Relaxed structures: MgHgZn2Te4

A uniaxial stress strained MgHgZn2Te4 along [100]. Positive strain is tensile. The atoms and the rest of the lattice relaxed, so that the only stress is the imposed one.

MgHgZn2Te4 (P-4m2), relaxed in PBE (our DFT code):
{"group": "P-4m2", "cell": {"a": 4.5, "c": 12.824}, "sites": [["Hg", "1b", 0.5, 0.5, 0], ["Mg", "1c", 0.5, 0.5, 0.5], ["Te", "2g", 0, 0.5, 0.137], ["Te", "2g", 0, 0.5, 0.6308], ["Zn", "2e", 0, 0, 0.2524]]}

MgHgZn2Te4 (P-4m2), relaxed in PBE+D3 (SIESTA):
{"group": "P-4m2", "cell": {"a": 4.481, "c": 12.804}, "sites": [["Hg", "1b", 0.5, 0.5, 0], ["Mg", "1c", 0.5, 0.5, 0.5], ["Te", "2g", 0, 0.5, 0.1368], ["Te", "2g", 0, 0.5, 0.6292], ["Zn", "2e", 0, 0, 0.2536]]}

MgHgZn2Te4 (P-4m2), -0.75% uniaxial strain along [100], relaxed in PBE (our DFT code):
{"group": "Pmm2", "cell": {"a": 4.466, "b": 4.5, "c": 12.88}, "sites": [["Hg", "1d", 0.5, 0.5, 0.9996], ["Mg", "1d", 0.5, 0.5, 0.4997], ["Te", "1b", 0, 0.5, 0.1373], ["Te", "1b", 0, 0.5, 0.6311], ["Te", "1c", 0.5, 0, 0.3696], ["Te", "1c", 0.5, 0, 0.8633], ["Zn", "1a", 0, 0, 0.2521], ["Zn", "1a", 0, 0, 0.7473]]}

MgHgZn2Te4 (P-4m2), -0.75% uniaxial strain along [100], relaxed in r2SCAN (our DFT code):
{"group": "Pmm2", "cell": {"a": 4.419, "b": 4.453, "c": 12.768}, "sites": [["Hg", "1d", 0.5, 0.5, 0.9995], ["Mg", "1d", 0.5, 0.5, 0.4997], ["Te", "1b", 0, 0.5, 0.137], ["Te", "1b", 0, 0.5, 0.6319], ["Te", "1c", 0.5, 0, 0.3688], ["Te", "1c", 0.5, 0, 0.8636], ["Zn", "1a", 0, 0, 0.2515], ["Zn", "1a", 0, 0, 0.748]]}

MgHgZn2Te4 (P-4m2), -1.5% uniaxial strain along [100], relaxed in PBE (our DFT code):
{"group": "Pmm2", "cell": {"a": 4.433, "b": 4.501, "c": 12.935}, "sites": [["Hg", "1d", 0.5, 0.5, 0.9991], ["Mg", "1d", 0.5, 0.5, 0.4994], ["Te", "1b", 0, 0.5, 0.1376], ["Te", "1b", 0, 0.5, 0.6315], ["Te", "1c", 0.5, 0, 0.3699], ["Te", "1c", 0.5, 0, 0.8637], ["Zn", "1a", 0, 0, 0.2518], ["Zn", "1a", 0, 0, 0.7471]]}

MgHgZn2Te4 (P-4m2), -1.5% uniaxial strain along [100], relaxed in r2SCAN (our DFT code):
{"group": "Pmm2", "cell": {"a": 4.386, "b": 4.453, "c": 12.824}, "sites": [["Hg", "1d", 0.5, 0.5, 0.9991], ["Mg", "1d", 0.5, 0.5, 0.4994], ["Te", "1b", 0, 0.5, 0.1373], ["Te", "1b", 0, 0.5, 0.6322], ["Te", "1c", 0.5, 0, 0.3692], ["Te", "1c", 0.5, 0, 0.864], ["Zn", "1a", 0, 0, 0.2512], ["Zn", "1a", 0, 0, 0.7477]]}

MgHgZn2Te4 (P-4m2), -2.25% uniaxial strain along [100], relaxed in PBE (our DFT code):
{"group": "Pmm2", "cell": {"a": 4.399, "b": 4.501, "c": 12.989}, "sites": [["Hg", "1d", 0.5, 0.5, 0.9987], ["Mg", "1d", 0.5, 0.5, 0.4991], ["Te", "1b", 0, 0.5, 0.1379], ["Te", "1b", 0, 0.5, 0.6318], ["Te", "1c", 0.5, 0, 0.3702], ["Te", "1c", 0.5, 0, 0.864], ["Zn", "1a", 0, 0, 0.2515], ["Zn", "1a", 0, 0, 0.7468]]}

MgHgZn2Te4 (P-4m2), -2.25% uniaxial strain along [100], relaxed in r2SCAN (our DFT code):
{"group": "Pmm2", "cell": {"a": 4.352, "b": 4.453, "c": 12.879}, "sites": [["Hg", "1d", 0.5, 0.5, 0.9986], ["Mg", "1d", 0.5, 0.5, 0.4991], ["Te", "1b", 0, 0.5, 0.1376], ["Te", "1b", 0, 0.5, 0.6326], ["Te", "1c", 0.5, 0, 0.3695], ["Te", "1c", 0.5, 0, 0.8643], ["Zn", "1a", 0, 0, 0.2509], ["Zn", "1a", 0, 0, 0.7474]]}

MgHgZn2Te4 (P-4m2), -2.25% uniaxial strain along [100], relaxed in PBE+D3 (SIESTA):
{"group": "Pmm2", "cell": {"a": 4.38, "b": 4.482, "c": 12.983}, "sites": [["Hg", "1d", 0.5, 0.5, 0.9985], ["Mg", "1d", 0.5, 0.5, 0.4992], ["Te", "1b", 0, 0.5, 0.1376], ["Te", "1b", 0, 0.5, 0.6305], ["Te", "1c", 0.5, 0, 0.3719], ["Te", "1c", 0.5, 0, 0.8643], ["Zn", "1a", 0, 0, 0.2525], ["Zn", "1a", 0, 0, 0.7455]]}

MgHgZn2Te4 (P-4m2), -2.25% uniaxial strain along [100], other dimensions held, relaxed in PBE (our DFT code):
{"group": "Pmm2", "cell": {"a": 4.399, "b": 4.5, "c": 12.824}, "sites": [["Hg", "1d", 0.5, 0.5, 0.9986], ["Mg", "1d", 0.5, 0.5, 0.4991], ["Te", "1b", 0, 0.5, 0.1381], ["Te", "1b", 0, 0.5, 0.6318], ["Te", "1c", 0.5, 0, 0.3704], ["Te", "1c", 0.5, 0, 0.8639], ["Zn", "1a", 0, 0, 0.2516], ["Zn", "1a", 0, 0, 0.7466]]}

MgHgZn2Te4 (P-4m2), -2.25% uniaxial strain along [100], other dimensions held, relaxed in r2SCAN (our DFT code):
{"group": "Pmm2", "cell": {"a": 4.352, "b": 4.453, "c": 12.712}, "sites": [["Hg", "1d", 0.5, 0.5, 0.9985], ["Mg", "1d", 0.5, 0.5, 0.4991], ["Te", "1b", 0, 0.5, 0.1378], ["Te", "1b", 0, 0.5, 0.6325], ["Te", "1c", 0.5, 0, 0.3697], ["Te", "1c", 0.5, 0, 0.8642], ["Zn", "1a", 0, 0, 0.251], ["Zn", "1a", 0, 0, 0.7472]]}
